Relaxed structures: Al3B4N7

The amount of C in Al3B4N7 was varied, by putting it in place of one N atom (site 2 of 7) in cells of 42 and 14 atoms. In each cell the atoms and the lattice relaxed.

C substituting for N (site 2 of 7) in Al3B4N7 (R3m), 4.76% C, spin-polarized, relaxed in r2SCAN (VASP):
42
Lattice="-0.0017 -4.8863 -0.0032 -4.2292 2.4417 0.0063 1.4279 -0.8244 -16.0682" pbc="T T T"
Al 0.008 -3.265 -16.007
Al -1.399 -0.819 -16.004
Al 1.413 -0.816 -16.007
N 0.009 -3.262 -14.128
N -1.401 -0.822 -14.125
N -2.812 1.623 -14.122
B -1.401 -2.449 -13.607
B -2.811 -0.007 -13.604
B 0.011 -0.007 -13.607
N -1.399 -2.45 -12.074
N -2.808 -0.008 -12.071
N 0.011 -0.007 -12.074
B -2.808 -1.637 -11.539
B 0.012 -1.637 -11.542
B -1.397 0.807 -11.539
N -2.807 -1.638 -10.016
N 0.013 -1.637 -10.02
N -1.396 0.806 -10.016
Al 0.013 -3.266 -9.283
Al -1.396 -0.823 -9.279
Al -2.805 1.619 -9.277
N 0.015 -3.266 -7.407
N -1.395 -0.824 -7.404
N -2.803 1.618 -7.401
B -1.394 -2.451 -6.871
B -2.806 -0.012 -6.868
B 0.021 -0.012 -6.872
N 0.027 -0.015 -5.35
N -1.393 -2.447 -5.347
N -2.808 -0.015 -5.344
Al -2.803 -1.64 -4.586
Al 0.017 -1.639 -4.589
Al -1.388 0.801 -4.639
N -2.822 -1.628 -2.728
N -0.003 -1.628 -2.731
C -1.42 0.82 -2.633
B 0.032 -3.228 -2.233
B -1.42 -0.858 -2.23
B -2.852 1.646 -2.212
N -0.009 -3.25 -0.679
N -1.421 -0.812 -0.676
N -2.835 1.637 -0.659

C substituting for N (site 2 of 7) in Al3B4N7 (R3m), 4.76% C, spin-polarized, relaxed in PBEsol (VASP) (doubtful):
42
Lattice="0 -4.8618 0 -4.2104 2.4309 0.0001 1.4037 -0.8104 -16.1897" pbc="T T T"
Al 0 -3.247 -16.095
Al -1.399 -0.807 -16.095
Al -2.812 1.624 -16.095
N 0 -3.243 -14.212
N -1.402 -0.81 -14.211
N -2.808 1.621 -14.211
B -1.403 -2.431 -13.697
B -2.807 0 -13.697
B 0 0 -13.696
N -1.403 -2.431 -12.166
N -2.807 0 -12.166
N 0 0 -12.165
B -2.807 -1.621 -11.634
B 0 -1.621 -11.634
B -1.404 0.81 -11.634
N -2.807 -1.621 -10.117
N 0 -1.621 -10.117
N -1.403 0.81 -10.118
Al 0 -3.242 -9.351
Al -1.403 -0.81 -9.351
Al -2.806 1.62 -9.351
N 0 -3.242 -7.472
N -1.403 -0.81 -7.472
N -2.806 1.62 -7.472
B -1.403 -2.422 -6.941
B -2.815 -0.005 -6.941
B 0.008 -0.005 -6.941
N -1.403 -2.416 -5.428
N -2.82 -0.008 -5.428
N 0.014 -0.008 -5.428
Al -1.403 0.81 -4.683
Al -2.806 -1.621 -4.625
Al 0.001 -1.621 -4.625
N -2.807 -1.62 -2.731
N 0 -1.621 -2.731
C -1.404 0.811 -2.732
B 0.008 -3.236 -2.214
B -1.404 -0.82 -2.214
B -2.815 1.625 -2.214
N 0.006 -3.237 -0.675
N -1.404 -0.818 -0.675
N -2.814 1.625 -0.674

C substituting for N (site 2 of 7) in Al3B4N7 (R3m), 14.3% C, relaxed in r2SCAN (VASP):
14
Lattice="-2.8244 0 0 1.4122 -2.4663 0.0612 1.4122 0.4084 16.3613" pbc="T T T"
Al -0.014 -0.286 0.184
N -0.014 -0.214 2.048
B -0.014 -1.855 2.619
N -0.014 -1.81 4.139
B -1.426 -0.984 4.662
N -1.426 -0.941 6.173
Al -0.014 -0.094 6.897
N -0.014 -0.041 8.76
B -0.014 -1.683 9.344
N -0.014 -1.636 10.855
Al 1.398 -0.791 11.587
C 1.398 -0.749 13.579
B -0.014 -0.748 14.324
N -0.014 -0.722 15.823

C substituting for N (site 2 of 7) in Al3B4N7 (R3m), 14.3% C, relaxed in PBEsol (VASP):
14
Lattice="-2.8245 0 0 1.4122 -2.4532 0.0632 1.4122 0.394 16.4119" pbc="T T T"
Al -0.014 -0.298 0.195
N -0.014 -0.221 2.067
B -0.014 -1.847 2.631
N -0.014 -1.805 4.153
B -1.426 -0.976 4.669
N -1.426 -0.935 6.178
Al -0.014 -0.095 6.921
N -0.014 -0.045 8.793
B -0.014 -1.67 9.368
N -0.014 -1.626 10.877
Al 1.398 -0.787 11.63
C 1.398 -0.757 13.628
B -0.014 -0.766 14.37
N -0.014 -0.741 15.866
